Relaxed structures: CuO2

The crystal structure of CuO2 was changed from Cmcm to rutile or Fd-3m. The composition was held, and the atoms and the lattice relaxed within each structure's symmetry.

CuO2 (Cmcm), unstable to distortion according to a learned potential, relaxed in PBE (VASP):
{"group": "Cmcm", "cell": {"a": 3.008, "b": 10.188, "c": 3.782}, "sites": [["Cu", "4c", 0, 0.157, 0.25], ["O", "4c", 0, 0.2087, 0.75], ["O", "4c", 0, 0.47, 0.75]]}

CuO2 (P42/mnm), relaxed in PBE (VASP):
{"group": "P4_2/mnm", "cell": {"a": 4.445, "c": 2.99}, "sites": [["Cu", "2a", 0, 0, 0], ["O", "4f", 0.1904, 0.8096, 0.5]]}
